Relaxed structures: AgAlTe2

In AgAlTe2, one Ag atom in 8 was replaced by Pt or Hg. All runs used one cell of 32 atoms, in which the atoms and the lattice relaxed.

AgAlTe2 (I-42d), relaxed in HISS:
{"group": "I-42d", "cell": {"a": 6.367, "c": 12.051}, "sites": [["Ag", "4a", 0, 0, 0], ["Al", "4b", 0, 0, 0.5], ["Te", "8d", 0.225, 0.25, 0.625]]}

Pt substituting for Ag in AgAlTe2 (I-42d), 1 in 8, spin-polarized, relaxed in r2SCAN:
{"group": "I-4", "cell": {"a": 9.058, "c": 23.745}, "sites": [["Ag", "2a", 0, 0, 0], ["Ag", "2b", 0, 0, 0.5], ["Ag", "2d", 0, 0.5, 0.75], ["Ag", "8g", 0.2431, 0.7487, 0.3742], ["Al", "4e", 0, 0, 0.2483], ["Al", "4f", 0, 0.5, 0.502], ["Al", "8g", 0.2465, 0.2528, 0.3732], ["Pt", "2c", 0, 0.5, 0.25], ["Te", "8g", 0.0099, 0.2394, 0.8136], ["Te", "8g", 0.0101, 0.2472, 0.3071], ["Te", "8g", 0.0113, 0.7369, 0.062], ["Te", "8g", 0.0122, 0.7416, 0.5643]]}

Pt substituting for Ag in AgAlTe2 (I-42d), 1 in 8, spin-polarized, relaxed in PBEsol:
{"group": "I-4", "cell": {"a": 8.942, "c": 23.713}, "sites": [["Ag", "2a", 0, 0, 0], ["Ag", "2b", 0, 0, 0.5], ["Ag", "2d", 0, 0.5, 0.75], ["Ag", "8g", 0.2452, 0.7491, 0.3745], ["Al", "4e", 0, 0, 0.249], ["Al", "4f", 0, 0.5, 0.5018], ["Al", "8g", 0.246, 0.2527, 0.373], ["Pt", "2c", 0, 0.5, 0.25], ["Te", "8g", 0.0057, 0.2498, 0.3078], ["Te", "8g", 0.0073, 0.2421, 0.8133], ["Te", "8g", 0.0083, 0.7402, 0.0621], ["Te", "8g", 0.0094, 0.7444, 0.5641]]}

Pt substituting for Ag in AgAlTe2 (I-42d), 1 in 8, spin-polarized, relaxed in HSE06:
{"group": "I-4", "cell": {"a": 9.029, "c": 23.912}, "sites": [["Ag", "2a", 0, 0, 0], ["Ag", "2b", 0, 0, 0.5], ["Ag", "2d", 0, 0.5, 0.75], ["Ag", "8g", 0.2431, 0.7485, 0.3741], ["Al", "4e", 0, 0, 0.2478], ["Al", "4f", 0, 0.5, 0.5021], ["Al", "8g", 0.246, 0.2527, 0.3731], ["Pt", "2c", 0, 0.5, 0.25], ["Te", "8g", 0.0105, 0.2462, 0.3067], ["Te", "8g", 0.0106, 0.2391, 0.8137], ["Te", "8g", 0.0119, 0.7363, 0.062], ["Te", "8g", 0.0127, 0.7411, 0.5643]]}

Pt substituting for Ag in AgAlTe2 (I-42d), 1 in 8, spin-polarized, relaxed in HISS:
{"group": "I-4", "cell": {"a": 9.005, "c": 23.83}, "sites": [["Ag", "2a", 0, 0, 0], ["Ag", "2b", 0, 0, 0.5], ["Ag", "2d", 0, 0.5, 0.75], ["Ag", "8g", 0.2433, 0.7488, 0.3741], ["Al", "4e", 0, 0, 0.2478], ["Al", "4f", 0, 0.5, 0.5019], ["Al", "8g", 0.2462, 0.2525, 0.3733], ["Pt", "2c", 0, 0.5, 0.25], ["Te", "8g", 0.0112, 0.2386, 0.8137], ["Te", "8g", 0.0115, 0.2448, 0.307], ["Te", "8g", 0.0125, 0.7357, 0.0621], ["Te", "8g", 0.0132, 0.7404, 0.5642]]}

Hg substituting for Ag in AgAlTe2 (I-42d), 1 in 8, spin-polarized, relaxed in r2SCAN:
{"group": "I-4", "cell": {"a": 9.144, "c": 23.929}, "sites": [["Ag", "2a", 0, 0, 0], ["Ag", "2b", 0, 0, 0.5], ["Ag", "2d", 0, 0.5, 0.75], ["Ag", "8g", 0.2442, 0.7501, 0.8759], ["Al", "4e", 0, 0, 0.2504], ["Al", "4f", 0, 0.5, 0.0016], ["Al", "8g", 0.2472, 0.7476, 0.6239], ["Hg", "2c", 0, 0.5, 0.25], ["Te", "8g", 0.0105, 0.2277, 0.3166], ["Te", "8g", 0.0106, 0.7365, 0.5612], ["Te", "8g", 0.0127, 0.7396, 0.0631], ["Te", "8g", 0.013, 0.2385, 0.8118]]}

Hg substituting for Ag in AgAlTe2 (I-42d), 1 in 8, spin-polarized, relaxed in PBEsol:
{"group": "I-4", "cell": {"a": 9.009, "c": 23.973}, "sites": [["Ag", "2a", 0, 0, 0], ["Ag", "2b", 0, 0, 0.5], ["Ag", "2d", 0, 0.5, 0.75], ["Ag", "8g", 0.2446, 0.7507, 0.8758], ["Al", "4e", 0, 0, 0.2499], ["Al", "4f", 0, 0.5, 0.0014], ["Al", "8g", 0.2472, 0.7473, 0.6237], ["Hg", "2c", 0, 0.5, 0.25], ["Te", "8g", 0.0067, 0.7402, 0.5613], ["Te", "8g", 0.0075, 0.2314, 0.3162], ["Te", "8g", 0.0094, 0.7429, 0.0629], ["Te", "8g", 0.0098, 0.242, 0.812]]}

Hg substituting for Ag in AgAlTe2 (I-42d), 1 in 8, spin-polarized, relaxed in HSE06:
{"group": "I-4", "cell": {"a": 9.108, "c": 24.154}, "sites": [["Ag", "2a", 0, 0, 0], ["Ag", "2b", 0, 0, 0.5], ["Ag", "2d", 0, 0.5, 0.75], ["Ag", "8g", 0.2448, 0.75, 0.8759], ["Al", "4e", 0, 0, 0.2504], ["Al", "4f", 0, 0.5, 0.0018], ["Al", "8g", 0.2467, 0.7471, 0.6239], ["Hg", "2c", 0, 0.5, 0.25], ["Te", "8g", 0.0109, 0.7358, 0.5611], ["Te", "8g", 0.0118, 0.2272, 0.3166], ["Te", "8g", 0.0132, 0.238, 0.8119], ["Te", "8g", 0.0133, 0.7392, 0.0632]]}

Hg substituting for Ag in AgAlTe2 (I-42d), 1 in 8, spin-polarized, relaxed in HISS:
{"group": "I-4", "cell": {"a": 9.082, "c": 24.039}, "sites": [["Ag", "2a", 0, 0, 0], ["Ag", "2b", 0, 0, 0.5], ["Ag", "2d", 0, 0.5, 0.75], ["Ag", "8g", 0.2451, 0.75, 0.8759], ["Al", "4e", 0, 0, 0.2503], ["Al", "4f", 0, 0.5, 0.0016], ["Al", "8g", 0.2469, 0.7474, 0.624], ["Hg", "2c", 0, 0.5, 0.25], ["Te", "8g", 0.0117, 0.7353, 0.5612], ["Te", "8g", 0.0123, 0.2269, 0.3163], ["Te", "8g", 0.0137, 0.2374, 0.8119], ["Te", "8g", 0.0139, 0.7384, 0.0632]]}
